Relaxed structures: HfNb3N4

Biaxial strain was applied to HfNb3N4 in the (100) plane. Positive strain is tensile. Indices refer to the conventional cell of the ordered crystal (Imm2). On the hexagonal axes of the simpler crystal in which Nb and Hf aren't told apart, (100) is of the type {11-20}. The atoms and the rest of the lattice relaxed, so that the only stress is the imposed one.

HfNb3N4 (Imm2), relaxed in r2SCAN (VASP):
{"group": "Imm2", "cell": {"a": 3.004, "b": 11.095, "c": 5.211}, "sites": [["Hf", "2a", 0, 0, 0.6678], ["N", "4d", 0, 0.1269, 0.0014], ["N", "4d", 0, 0.3727, 0.9993], ["Nb", "2b", 0, 0.5, 0.6642], ["Nb", "4d", 0, 0.2493, 0.3332]]}

HfNb3N4 (Imm2), +1% biaxial strain in the (100) plane, relaxed in r2SCAN (VASP):
{"group": "Imm2", "cell": {"a": 2.986, "b": 11.206, "c": 5.264}, "sites": [["Hf", "2a", 0, 0, 0.3312], ["N", "4d", 0, 0.1271, 0.9988], ["N", "4d", 0, 0.3726, 0.0004], ["Nb", "2b", 0, 0.5, 0.3354], ["Nb", "4d", 0, 0.249, 0.6675]]}

HfNb3N4 (Imm2), +1% biaxial strain in the (100) plane, relaxed in PBEsol (VASP):
{"group": "Imm2", "cell": {"a": 2.972, "b": 11.082, "c": 5.237}, "sites": [["Hf", "2a", 0, 0, 0.6683], ["N", "4d", 0, 0.1268, 0.0021], ["N", "4d", 0, 0.3724, 0.9984], ["Nb", "2b", 0, 0.5, 0.6656], ["Nb", "4d", 0, 0.2494, 0.3325]]}

HfNb3N4 (Imm2), +1% biaxial strain in the (100) plane, relaxed in PBE (CP2K):
{"group": "Imm2", "cell": {"a": 2.995, "b": 11.22, "c": 5.277}, "sites": [["Hf", "2a", 0, 0, 0.6687], ["N", "4d", 0, 0.1268, 0.0007], ["N", "4d", 0, 0.3729, 0.0001], ["Nb", "2b", 0, 0.5, 0.6647], ["Nb", "4d", 0, 0.2489, 0.3325]]}

HfNb3N4 (Imm2), +2% biaxial strain in the (100) plane, relaxed in r2SCAN (VASP):
{"group": "Imm2", "cell": {"a": 2.968, "b": 11.317, "c": 5.316}, "sites": [["Hf", "2a", 0, 0, 0.6696], ["N", "4d", 0, 0.1273, 0.001], ["N", "4d", 0, 0.3726, 0.9999], ["Nb", "2b", 0, 0.5, 0.6647], ["Nb", "4d", 0, 0.2487, 0.332]]}

HfNb3N4 (Imm2), +2% biaxial strain in the (100) plane, relaxed in PBEsol (VASP):
{"group": "Imm2", "cell": {"a": 2.955, "b": 11.191, "c": 5.289}, "sites": [["Hf", "2a", 0, 0, 0.331], ["N", "4d", 0, 0.127, 0.9981], ["N", "4d", 0, 0.3723, 0.0013], ["Nb", "2b", 0, 0.5, 0.3342], ["Nb", "4d", 0, 0.2491, 0.668]]}

HfNb3N4 (Imm2), +2% biaxial strain in the (100) plane, relaxed in PBE (CP2K):
{"group": "Imm2", "cell": {"a": 2.978, "b": 11.331, "c": 5.329}, "sites": [["Hf", "2a", 0, 0, 0.3308], ["N", "4d", 0, 0.127, 0.9995], ["N", "4d", 0, 0.3729, 0.9997], ["Nb", "2b", 0, 0.5, 0.3352], ["Nb", "4d", 0, 0.2486, 0.6678]]}

HfNb3N4 (Imm2), +3% biaxial strain in the (100) plane, relaxed in r2SCAN (VASP):
{"group": "Imm2", "cell": {"a": 2.953, "b": 11.428, "c": 5.368}, "sites": [["Hf", "2a", 0, 0, 0.3301], ["N", "4d", 0, 0.1274, 0.9992], ["N", "4d", 0, 0.3726, 0.9998], ["Nb", "2b", 0, 0.5, 0.3358], ["Nb", "4d", 0, 0.2484, 0.6681]]}

HfNb3N4 (Imm2), +3% biaxial strain in the (100) plane, relaxed in PBEsol (VASP):
{"group": "Imm2", "cell": {"a": 2.938, "b": 11.301, "c": 5.341}, "sites": [["Hf", "2a", 0, 0, 0.6694], ["N", "4d", 0, 0.1271, 0.0017], ["N", "4d", 0, 0.3722, 0.999], ["Nb", "2b", 0, 0.5, 0.6658], ["Nb", "4d", 0, 0.2488, 0.3317]]}

HfNb3N4 (Imm2), +3% biaxial strain in the (100) plane, relaxed in PBE (CP2K):
{"group": "Imm2", "cell": {"a": 2.962, "b": 11.442, "c": 5.382}, "sites": [["Hf", "2a", 0, 0, 0.6691], ["N", "4d", 0, 0.1272, 0.0005], ["N", "4d", 0, 0.3728, 0.0006], ["Nb", "2b", 0, 0.5, 0.6641], ["Nb", "4d", 0, 0.2483, 0.3323]]}

HfNb3N4 (Imm2), +3% biaxial strain in the (100) plane, other dimensions held, relaxed in r2SCAN (VASP):
{"group": "Imm2", "cell": {"a": 3.004, "b": 11.428, "c": 5.368}, "sites": [["Hf", "2a", 0, 0, 0.6687], ["N", "4d", 0, 0.1273, 0.001], ["N", "4d", 0, 0.3725, 0.0002], ["Nb", "2b", 0, 0.5, 0.6631], ["Nb", "4d", 0, 0.2486, 0.3329]]}

HfNb3N4 (Imm2), +3% biaxial strain in the (100) plane, other dimensions held, relaxed in PBEsol (VASP):
{"group": "Imm2", "cell": {"a": 2.99, "b": 11.301, "c": 5.341}, "sites": [["Hf", "2a", 0, 0, 0.6683], ["N", "4d", 0, 0.1271, 0.002], ["N", "4d", 0, 0.3722, 0.9988], ["Nb", "2b", 0, 0.5, 0.6645], ["Nb", "4d", 0, 0.249, 0.3328]]}

HfNb3N4 (Imm2), +3% biaxial strain in the (100) plane, other dimensions held, relaxed in PBE (CP2K):
{"group": "Imm2", "cell": {"a": 3.012, "b": 11.442, "c": 5.382}, "sites": [["Hf", "2a", 0, 0, 0.6682], ["N", "4d", 0, 0.1271, 0.0007], ["N", "4d", 0, 0.3727, 0.0005], ["Nb", "2b", 0, 0.5, 0.6631], ["Nb", "4d", 0, 0.2485, 0.3332]]}
